Crystal record: Ir5NiGe3Si3 (Imm2)

Ir5NiGe3Si3 was modelled from Co5NiGe3Si3 (Imm2; itself made from CoSi by substitution) by replacing Co by Ir.

Structure relaxed by PBEsol in the program VASP. Relaxed separately: the machine-learned potential SevenNet-l3i5.

Computing times, on virtual CPUs of a shared Intel Xeon server
Method | k-points | One run
PBEsol (VASP) | 7×7×7 | 3 min on 4 CPUs
r2SCAN (VASP) | 7×7×7 | 4 min on 12 CPUs
SevenNet-l3i5 | n/a | under 1 s on 1 CPU
One run is the wall time to compute the 12-atom cell from scratch, at fixed geometry with those k-points, plus any analysis of its bands, orbitals and charges, which differs between methods.

An atom moved by 0.9 Å as the cell relaxed, so its bonds may not be those that it was built with. The cell's proportions changed by 29% as it relaxed. A machine-learned potential finds that this structure, once disturbed, distorts and gains at least 64 meV per atom. The properties listed below are for a state with no moment on Ni. The density of states is a broadened average over interpolated bands, and can be 20% or more from the value at the Fermi level itself.

Property | Method and value
Formation energy (eV/atom) | PBEsol gives −0.250, SevenNet-l3i5 gives −0.290
Volume per atom (Å³) | PBEsol gives 14.44, SevenNet-l3i5 gives 15.03
Density of states within 0.4 eV of E_F (states/eV per atom) | PBEsol gives 0.38

It has no band gap in PBEsol.

At 0 K, SevenNet-l3i5 finds it unstable, with imaginary vibration at the zone centre (down to 34i cm⁻¹).

Orthorhombic, Imm2 (No. 44), with a = 3.870 Å, b = 15.021 Å, c = 5.961 Å
Si 2a (0, 0, 0.300), 4d (0, 0.3373, 0.231)
Ir 4d (0, 0.2257, 0.939), 4d (0, 0.1341, 0.501), 2b (0, 1/2, 0.088)
Ni 2b (1/2, 0, 0.095)
Ge 2a (0, 0, 0.843), 4d (0, 0.3468, 0.666)